Relaxed structures: VO2

In VO2, every V atom was replaced by Zr, Sn or Hf. Each began in the structure of VO2, and the atoms and the lattice relaxed within its symmetry.

VO2 (Fm-3m), spin-polarized, unstable to distortion according to a learned potential, relaxed in AM05 (VASP):
{"group": "Fm-3m", "cell": {"a": 4.697}, "sites": [["O", "8c", 0.25, 0.25, 0.25], ["V", "4a", 0, 0, 0]]}

ZrO2 (Fm-3m), unstable to distortion according to a learned potential, relaxed in AM05 (VASP):
{"group": "Fm-3m", "cell": {"a": 5.067}, "sites": [["O", "8c", 0.25, 0.25, 0.25], ["Zr", "4a", 0, 0, 0]]}

SnO2 (Fm-3m), unstable to distortion according to a learned potential, relaxed in LDA (GPAW):
{"group": "Fm-3m", "cell": {"a": 5.024}, "sites": [["O", "8c", 0.25, 0.25, 0.25], ["Sn", "4a", 0, 0, 0]]}

SnO2 (Fm-3m), unstable to distortion according to a learned potential, relaxed in AM05 (VASP):
{"group": "Fm-3m", "cell": {"a": 5.09}, "sites": [["O", "8c", 0.25, 0.25, 0.25], ["Sn", "4a", 0, 0, 0]]}

HfO2 (Fm-3m), unstable to distortion according to a learned potential, relaxed in AM05 (VASP):
{"group": "Fm-3m", "cell": {"a": 5.019}, "sites": [["Hf", "4a", 0, 0, 0], ["O", "8c", 0.25, 0.25, 0.25]]}

SnO2 (Fm-3m), held on the lattice of VO2, relaxed in LDA (GPAW):
{"group": "Fm-3m", "cell": {"a": 4.654}, "sites": [["O", "8c", 0.25, 0.25, 0.25], ["Sn", "4a", 0, 0, 0]]}

SnO2 (Fm-3m), held on the lattice of VO2, relaxed in AM05 (VASP):
{"group": "Fm-3m", "cell": {"a": 4.697}, "sites": [["O", "8c", 0.25, 0.25, 0.25], ["Sn", "4a", 0, 0, 0]]}
